Sr3CaAu6Ag2 (F222)

This crystal was derived from Sr2Au3Ag (Fmmm) by replacing 25% of the Sr by Ca in an ordered pattern.

How was it computed?
r2SCAN: meta-GGA DFT (VASP), gave the structure
PBEsol: plane-wave DFT (VASP), relaxed for itself
PET-OMat-S: machine-learned potential, relaxed for itself

Computing times, on virtual CPUs of a shared Intel Xeon server
Method | k-points | One run
r2SCAN (VASP) | 5×5×5 | not given
r2SCAN (GPAW) | 5×5×5 | 30 min on 8 CPUs
PBEsol (VASP) | 5×5×5 | not given
PET-OMat-S | n/a | under 1 s on 1 CPU
One run is the wall time to compute the 12-atom cell from scratch, at fixed geometry with those k-points, plus any analysis of its bands, orbitals and charges, which differs between methods.

A machine-learned potential finds that this structure, once disturbed, distorts and gains at least 11 meV per atom. The density of states is a broadened average over interpolated bands, and can be 20% or more from the value at the Fermi level itself.

Where are the atoms?
The crystal is orthorhombic (F222). Its primitive cell in POSCAR format:
Sr3CaAu6Ag2
1.0
0 4.7609 8.1947
3.8318 0 8.1947
3.8318 4.7609 0
Ca Sr Ag Au
1 3 2 6
Direct
0.25 0.25 0.25
0.75 0.75 0.75
0.7516 0.2484 0.2484
0.2484 0.7516 0.7516
0.3329 0.3329 0.6671
0.6671 0.6671 0.3329
0.1683 0.1683 0.8317
0.8317 0.8317 0.1683
0.6518 0.1781 0.8438
0.3263 0.8438 0.1781
0.1781 0.6518 0.3263
0.8438 0.3263 0.6518

What does the calculation predict?
Property | Method and value
Formation energy (eV/atom) | r2SCAN gives −0.673, PBEsol gives −0.574, PET-OMat-S gives −0.639
Volume per atom (Å³) | r2SCAN gives 24.92, PBEsol gives 23.98, PET-OMat-S gives 25.53
Density of states within 0.4 eV of E_F (states/eV per atom) | r2SCAN gives 0.34, PBEsol gives 0.35

It has no band gap in r2SCAN.

What is known of its stability?
At 0 K, PET-OMat-S finds it unstable, with imaginary vibration at the zone centre (down to 28i cm⁻¹).